Relaxed structures: RuTe2

Films of RuTe2 with (100) faces were cut to different thicknesses. Each has the bulk's composition, and bare surfaces. The in-plane lattice was held at the bulk's, and all atoms relaxed.

RuTe2 (Pnnm), relaxed in PBE (GPAW):
{"group": "Pnnm", "cell": {"a": 5.33, "b": 6.449, "c": 4.056}, "sites": [["Ru", "2a", 0, 0, 0], ["Te", "4g", 0.2214, 0.3666, 0]]}

The (100) surface of RuTe2 (Pnnm), 5.3 Å film, relaxed in PBE (GPAW):
6
Lattice="6.4494 0 0 0 4.0546 0 0 0 18.0423" pbc="T T F"
Te 0.951 2.027 6.546
Ru 3.137 2.027 7.865
Te 5.586 2.027 8.844
Te 2.361 0 9.198
Ru 6.361 0 10.177
Te 4.176 0 11.497

The (100) surface of RuTe2 (Pnnm), 8.0 Å film, relaxed in PBE (GPAW):
9
Lattice="6.4494 0 0 0 4.0546 0 0 0 20.7153" pbc="T T F"
Te 0.932 2.027 6.534
Ru 3.128 2.027 7.861
Te 5.591 2.027 8.819
Te 2.347 0 9.161
Ru 0 0 10.358
Te 4.102 0 11.554
Te 0.858 2.027 11.897
Ru 3.322 2.027 12.854
Te 5.517 2.027 14.182

The (100) surface of RuTe2 (Pnnm), 10.7 Å film, relaxed in PBE (GPAW):
12
Lattice="6.4494 0 0 0 4.0546 0 0 0 23.3883" pbc="T T F"
Te 0.91 2.027 6.559
Ru 3.129 2.027 7.862
Te 5.588 2.027 8.822
Te 2.365 0 9.153
Ru 0.022 0 10.385
Te 4.109 0 11.542
Te 0.884 2.027 11.846
Ru 3.247 2.027 13.003
Te 5.59 2.027 14.235
Te 2.363 0 14.566
Ru 6.354 0 15.526
Te 4.134 0 16.829

The (100) surface of RuTe2 (Pnnm), 13.4 Å film, relaxed in PBE (GPAW):
15
Lattice="6.4494 0 0 0 4.0546 0 0 0 26.0613" pbc="T T F"
Te 0.911 2.027 6.56
Ru 3.128 2.027 7.871
Te 5.588 2.027 8.816
Te 2.362 0 9.159
Ru 0.022 0 10.383
Te 4.107 0 11.546
Te 0.864 2.027 11.846
Ru 3.225 2.027 13.031
Te 5.585 2.027 14.215
Te 2.343 0 14.515
Ru 6.427 0 15.678
Te 4.087 0 16.903
Te 0.862 2.027 17.246
Ru 3.321 2.027 18.191
Te 5.538 2.027 19.501
